Relaxed structures: TiCo2NiSi5

A uniaxial stress strained TiCo2NiSi5 along [11-20]. Positive strain is tensile. Indices refer to the conventional cell of the ordered crystal (P3m1). The atoms and the rest of the lattice relaxed, so that the only stress is the imposed one.

TiCo2NiSi5 (P3m1), relaxed in r2SCAN (VASP):
{"group": "P3m1", "cell": {"a": 3.815, "c": 9.406}, "sites": [["Co", "1b", "1/3", "2/3", 0.0029], ["Co", "1c", "2/3", "1/3", 0.6758], ["Ni", "1a", 0, 0, 0.3234], ["Si", "1a", 0, 0, 0.0753], ["Si", "1b", "1/3", "2/3", 0.2454], ["Si", "1b", "1/3", "2/3", 0.7559], ["Si", "1c", "2/3", "1/3", 0.4142], ["Si", "1c", "2/3", "1/3", 0.9183], ["Ti", "1a", 0, 0, 0.5888]]}

TiCo2NiSi5 (P3m1), relaxed in PBEsol (VASP):
{"group": "P3m1", "cell": {"a": 3.812, "c": 9.373}, "sites": [["Co", "1b", "1/3", "2/3", 0.0026], ["Co", "1c", "2/3", "1/3", 0.6749], ["Ni", "1a", 0, 0, 0.3241], ["Si", "1a", 0, 0, 0.0753], ["Si", "1b", "1/3", "2/3", 0.246], ["Si", "1b", "1/3", "2/3", 0.7545], ["Si", "1c", "2/3", "1/3", 0.416], ["Si", "1c", "2/3", "1/3", 0.9182], ["Ti", "1a", 0, 0, 0.5885]]}

TiCo2NiSi5 (P3m1), relaxed in LDA (Quantum ESPRESSO):
{"group": "P3m1", "cell": {"a": 3.782, "c": 9.302}, "sites": [["Co", "1b", "1/3", "2/3", 0.0025], ["Co", "1c", "2/3", "1/3", 0.6747], ["Ni", "1a", 0, 0, 0.3243], ["Si", "1a", 0, 0, 0.0754], ["Si", "1b", "1/3", "2/3", 0.2458], ["Si", "1b", "1/3", "2/3", 0.7545], ["Si", "1c", "2/3", "1/3", 0.4163], ["Si", "1c", "2/3", "1/3", 0.918], ["Ti", "1a", 0, 0, 0.5884]]}

TiCo2NiSi5 (P3m1), relaxed in SCAN (VASP):
{"group": "P3m1", "cell": {"a": 3.813, "c": 9.354}, "sites": [["Co", "1b", "1/3", "2/3", 0.0027], ["Co", "1c", "2/3", "1/3", 0.6765], ["Ni", "1a", 0, 0, 0.3229], ["Si", "1a", 0, 0, 0.0737], ["Si", "1b", "1/3", "2/3", 0.2458], ["Si", "1b", "1/3", "2/3", 0.7545], ["Si", "1c", "2/3", "1/3", 0.4151], ["Si", "1c", "2/3", "1/3", 0.9194], ["Ti", "1a", 0, 0, 0.5896]]}

TiCo2NiSi5 (P3m1), -0.8% uniaxial strain along [11-20], relaxed in r2SCAN (VASP):
{"group": "Cm", "cell": {"a": 6.624, "b": 3.785, "c": 9.432, "beta": 90.16}, "sites": [["Co", "2a", 0.0005, 0, 0.0027], ["Co", "2a", 0.1669, 0.5, 0.6759], ["Ni", "2a", 0.3326, 0, 0.3235], ["Si", "2a", 0.0004, 0, 0.2445], ["Si", "2a", 0.1652, 0.5, 0.4142], ["Si", "2a", 0.1678, 0.5, 0.9178], ["Si", "2a", 0.3331, 0, 0.0761], ["Si", "2a", 0.4999, 0.5, 0.7566], ["Ti", "2a", 0.3336, 0, 0.5887]]}

TiCo2NiSi5 (P3m1), -0.8% uniaxial strain along [11-20], relaxed in PBEsol (VASP):
{"group": "Cm", "cell": {"a": 6.619, "b": 3.782, "c": 9.4, "beta": 90.15}, "sites": [["Co", "2a", 0.0005, 0, 0.0023], ["Co", "2a", 0.1669, 0.5, 0.675], ["Ni", "2a", 0.3326, 0, 0.3242], ["Si", "2a", 0.0004, 0, 0.2451], ["Si", "2a", 0.1652, 0.5, 0.416], ["Si", "2a", 0.1678, 0.5, 0.9177], ["Si", "2a", 0.3331, 0, 0.0761], ["Si", "2a", 0.4998, 0.5, 0.7553], ["Ti", "2a", 0.3336, 0, 0.5884]]}

TiCo2NiSi5 (P3m1), +0.8% uniaxial strain along [11-20], relaxed in r2SCAN (VASP):
{"group": "Cm", "cell": {"a": 6.593, "b": 3.846, "c": 9.382, "beta": 90.15}, "sites": [["Co", "2a", 0.0005, 0, 0.0031], ["Co", "2a", 0.3336, 0, 0.6756], ["Ni", "2a", 0.1659, 0.5, 0.3234], ["Si", "2a", 0.0003, 0, 0.2462], ["Si", "2a", 0.1665, 0.5, 0.0745], ["Si", "2a", 0.3319, 0, 0.4143], ["Si", "2a", 0.3344, 0, 0.9187], ["Si", "2a", 0.4999, 0.5, 0.7553], ["Ti", "2a", 0.1669, 0.5, 0.5889]]}

TiCo2NiSi5 (P3m1), +0.8% uniaxial strain along [11-20], relaxed in PBEsol (VASP):
{"group": "Cm", "cell": {"a": 6.588, "b": 3.843, "c": 9.348, "beta": 90.14}, "sites": [["Co", "2a", 0.0006, 0, 0.0028], ["Co", "2a", 0.3336, 0, 0.6748], ["Ni", "2a", 0.1659, 0.5, 0.324], ["Si", "2a", 0.0003, 0, 0.2468], ["Si", "2a", 0.1665, 0.5, 0.0746], ["Si", "2a", 0.3319, 0, 0.416], ["Si", "2a", 0.3344, 0, 0.9186], ["Si", "2a", 0.4999, 0.5, 0.7539], ["Ti", "2a", 0.1669, 0.5, 0.5886]]}

TiCo2NiSi5 (P3m1), +1.6% uniaxial strain along [11-20], relaxed in r2SCAN (VASP):
{"group": "Cm", "cell": {"a": 6.58, "b": 3.877, "c": 9.359, "beta": 90.3}, "sites": [["Co", "2a", 0.0011, 0, 0.0033], ["Co", "2a", 0.3339, 0, 0.6754], ["Ni", "2a", 0.1651, 0.5, 0.3233], ["Si", "2a", 0.0004, 0, 0.247], ["Si", "2a", 0.1664, 0.5, 0.0738], ["Si", "2a", 0.3306, 0, 0.4143], ["Si", "2a", 0.3355, 0, 0.919], ["Si", "2a", 0.4999, 0.5, 0.7548], ["Ti", "2a", 0.1671, 0.5, 0.589]]}

TiCo2NiSi5 (P3m1), +1.6% uniaxial strain along [11-20], relaxed in PBEsol (VASP):
{"group": "Cm", "cell": {"a": 6.574, "b": 3.873, "c": 9.325, "beta": 90.27}, "sites": [["Co", "2a", 0.0012, 0, 0.0031], ["Co", "2a", 0.3338, 0, 0.6746], ["Ni", "2a", 0.1651, 0.5, 0.3239], ["Si", "2a", 0.0005, 0, 0.2476], ["Si", "2a", 0.1664, 0.5, 0.0738], ["Si", "2a", 0.3306, 0, 0.416], ["Si", "2a", 0.3354, 0, 0.919], ["Si", "2a", 0.4998, 0.5, 0.7534], ["Ti", "2a", 0.1671, 0.5, 0.5887]]}

TiCo2NiSi5 (P3m1), +1.6% uniaxial strain along [11-20], relaxed in LDA (Quantum ESPRESSO):
{"group": "Cm", "cell": {"a": 6.522, "b": 3.843, "c": 9.254, "beta": 90.26}, "sites": [["Co", "2a", 0.0011, 0, 0.003], ["Co", "2a", 0.3339, 0, 0.6745], ["Ni", "2a", 0.1651, 0.5, 0.3241], ["Si", "2a", 0.0005, 0, 0.2474], ["Si", "2a", 0.1664, 0.5, 0.074], ["Si", "2a", 0.3306, 0, 0.4163], ["Si", "2a", 0.3354, 0, 0.9188], ["Si", "2a", 0.4998, 0.5, 0.7533], ["Ti", "2a", 0.1671, 0.5, 0.5886]]}

TiCo2NiSi5 (P3m1), +1.6% uniaxial strain along [11-20], other dimensions held, relaxed in r2SCAN (VASP):
{"group": "Cm", "cell": {"a": 6.609, "b": 3.877, "c": 9.405, "beta": 90.0}, "sites": [["Co", "2a", 0.0006, 0, 0.0031], ["Co", "2a", 0.3334, 0, 0.6757], ["Ni", "2a", 0.1661, 0.5, 0.3233], ["Si", "2a", 0.0012, 0, 0.2464], ["Si", "2a", 0.1659, 0.5, 0.074], ["Si", "2a", 0.3315, 0, 0.4145], ["Si", "2a", 0.3351, 0, 0.9189], ["Si", "2a", 0.4992, 0.5, 0.7548], ["Ti", "2a", 0.1669, 0.5, 0.5892]]}

TiCo2NiSi5 (P3m1), +1.6% uniaxial strain along [11-20], other dimensions held, relaxed in PBEsol (VASP):
{"group": "Cm", "cell": {"a": 6.603, "b": 3.873, "c": 9.373, "beta": 90.0}, "sites": [["Co", "2a", 0.0007, 0, 0.0028], ["Co", "2a", 0.3334, 0, 0.6749], ["Ni", "2a", 0.1661, 0.5, 0.3239], ["Si", "2a", 0.0012, 0, 0.247], ["Si", "2a", 0.166, 0.5, 0.0741], ["Si", "2a", 0.3315, 0, 0.4162], ["Si", "2a", 0.3351, 0, 0.9188], ["Si", "2a", 0.4992, 0.5, 0.7535], ["Ti", "2a", 0.1669, 0.5, 0.5889]]}
